Relaxed structures: Hf3ZrS5Te3

One point defect at a time was put into Hf3ZrS5Te3: S vacancy (site 3 of 5); Hf vacancy (4-fold site). The perfect cell has 24 atoms. Its lattice was held, and the atoms relaxed.

A neutral S vacancy (site 3 of 5) in Hf3ZrS5Te3 (Pm), 24-atom cell, spin-polarized, relaxed in r2SCAN+D3(BJ):
23
Lattice="6.4829 -3.7549 -0.0112 -6.4829 -3.7549 0.0112 0.021 3.7549 -12.671" pbc="T T T"
Zr 0.005 -3.755 -12.298
Hf -3.234 -1.872 -12.269
Hf 3.249 -1.883 -12.28
Zr 0.03 0 -12.274
S 4.315 0 -10.985
S 1.128 -1.889 -10.945
S -2.184 0 -10.95
S 1.128 1.889 -10.945
S -1.047 -1.908 -8.01
S 5.435 -1.847 -8.021
S 2.187 0 -7.967
Hf -0.031 0 -6.665
Hf -0.07 -3.755 -6.6
Hf 3.349 -1.775 -6.561
Hf -3.134 -1.98 -6.549
S -2.206 0 -5.31
S -2.145 -3.755 -5.127
Te -5.383 -1.873 -4.768
Te 1.1 -1.882 -4.779
Te -1.108 -5.63 -1.538
Te -4.298 -3.755 -1.525
Te 2.155 -3.755 -1.525
Te -1.108 -1.88 -1.538

A neutral S vacancy (site 3 of 5) in Hf3ZrS5Te3 (Pm), 24-atom cell, spin-polarized, relaxed in rVV10:
23
Lattice="6.5484 -3.7954 -0.0106 -6.5484 -3.7954 0.0106 0.0201 3.7954 -12.6418" pbc="T T T"
Zr 0.027 -3.795 -12.261
Hf -3.26 -1.897 -12.222
Hf 3.289 -1.899 -12.233
Zr 0.029 0 -12.236
S 1.136 -1.908 -10.897
S -2.196 0 -10.9
S 4.363 0 -10.932
S 1.136 1.908 -10.897
S -1.06 -1.931 -8.019
S 5.489 -1.865 -8.029
S 2.197 0 -7.975
Hf -0.042 0 -6.671
Hf -0.082 -3.795 -6.589
Hf 3.377 -1.789 -6.55
Hf -3.171 -2.007 -6.54
S -2.246 0 -5.292
S -2.17 -3.795 -5.097
Te -5.444 -1.892 -4.73
Te 1.104 -1.903 -4.741
Te -1.115 -5.689 -1.566
Te -1.115 -1.902 -1.566
Te -4.344 -3.795 -1.548
Te 2.198 -3.795 -1.55

A neutral Hf vacancy (4-fold site) in Hf3ZrS5Te3 (Pm), 24-atom cell, spin-polarized, relaxed in r2SCAN+D3(BJ):
23
Lattice="6.4829 -3.7549 -0.0112 -6.4829 -3.7549 0.0112 0.021 3.7549 -12.671" pbc="T T T"
Zr 0.138 -3.572 -12.271
Hf -3.128 -1.717 -12.178
Hf 3.39 -1.746 -12.224
Zr 0.141 0.151 -12.228
S 4.441 0.139 -10.959
S 1.221 -1.752 -10.92
S -2.049 0.168 -10.895
S 1.238 2.032 -10.915
S -1.227 -2.081 -8.134
S 2.003 -3.961 -8.016
S 1.919 -0.272 -7.811
S -1.154 1.505 -7.784
Hf -0.285 -3.932 -6.936
Hf -3.256 -2.182 -6.93
Hf 3.18 -2.024 -6.712
S -2.278 -3.945 -5.289
S -2.743 -0.471 -5.056
Te 0.818 -2.146 -4.855
Te 1.452 -4.802 -4.427
Te -0.945 -5.491 -1.506
Te -4.184 -3.613 -1.484
Te -1.031 -1.766 -1.476
Te 2.32 -3.524 -1.398

A neutral Hf vacancy (4-fold site) in Hf3ZrS5Te3 (Pm), 24-atom cell, spin-polarized, relaxed in rVV10:
23
Lattice="6.5484 -3.7954 -0.0106 -6.5484 -3.7954 0.0106 0.0201 3.7954 -12.6418" pbc="T T T"
Zr 0.12 -3.64 -12.229
Hf 3.402 -1.76 -12.175
Zr 0.146 0.146 -12.186
Hf -3.161 -1.728 -12.129
S 1.221 -1.775 -10.883
S 4.479 0.132 -10.907
S -2.08 0.158 -10.854
S 1.222 2.051 -10.862
S -1.23 -2.078 -8.125
S 2.042 -3.995 -8.019
S 1.96 -0.273 -7.815
S -1.142 1.532 -7.79
Hf -0.268 -3.958 -6.926
Hf -3.284 -2.194 -6.9
Hf 3.239 -2.039 -6.683
S -2.273 -3.984 -5.245
S -2.771 -0.459 -5.016
Te 0.844 -2.128 -4.832
Te 1.419 -4.95 -4.445
Te -0.991 -5.54 -1.534
Te -4.223 -3.66 -1.516
Te -1.035 -1.762 -1.515
Te 2.326 -3.586 -1.425
